Crystal record: K2GdCdSb2 (Pmc21)

The starting structure is that of K2SrCdSb2 (Pmc21), with Sr replaced by Gd.

Method
VASP relaxed the atoms and the lattice in PBE+U, with PBE PAW potentials (K_sv, Cd, Sb, Gd), a 520 eV cutoff, Gaussian smearing of 0.1 eV, U = 6 eV on Gd f and 6×3×3 k-points along the computed cell's own vectors. The spins are collinear and spin–orbit coupling is left out, so no moment has an orbital part. An atom's moment is the part within a sphere round it, so the atoms' moments needn't add up to the cell's. In a test, a search of spin orders like the one below ended with antiparallel spins for three in four known antiferromagnets, and with parallel ones for seven in eight ferromagnets.

Computing times, on virtual CPUs of a shared Intel Xeon server
Method | k-points | Work | Runs | Total CPU time
PBE+U (VASP) | 6×3×3 | 1 cell of 12 atoms, relaxed | 12 | 23 h
A total includes any relaxation, mostly from another method's geometry, and further runs for band edges, spin states, other properties or references, whose cells and meshes can differ.

The PBE+U formation energy is against the pure elements, each relaxed by the same method, and has no fitted corrections. In a test on known compounds, such values lay typically 0.05 eV per atom from measured enthalpies, and over 0.18 in one case of ten. It doesn't show whether the crystal is stable against other compounds.

Structure
The crystal is orthorhombic, Pmc21 (No. 26), with a = 4.979 Å, b = 10.032 Å, c = 7.746 Å. These and the sites are of the conventional cell, and the computed one has 12 atoms.

Element | Site | Position | Spin moment in PBE+U (μB)
K | 2b | 1/2, 0.5768, 0.0261 | 0.01
K | 2a | 0, 0.6608, 1/3 | 0.01
Cd | 2b | 1/2, 0.1748, 0.1526 | 0.02
Sb | 2a | 0, 0.2939, 0.2715 | −0.02
Sb | 2b | 1/2, 0.1100, 0.7634 | −0.03
Gd | 2a | 0, 0.0266, 0.4986 | 7.03

Results
Property | Method and value
Net spin moment of the 12-atom cell | PBE+U gives 15.31 μB
Formation energy | PBE+U gives −0.492 eV/atom
Volume | PBE+U gives 32.24 Å³ per atom

In PBE+U the state given has parallel spins, and no gap or one of under 0.1 eV. Its spins started with sizes of 7 μB on Gd. The crystal was first relaxed from a start with parallel spins, and two other patterns of signs were then tried at that geometry. The first state is the one given. The nearest other had antiparallel spins that cancel, and lay 7 meV per atom of Gd above it. So small a difference leaves the true order open. The relaxation kept the symmetry of the atoms and their starting spins. Any distortions of under 0.02 Å were then averaged out.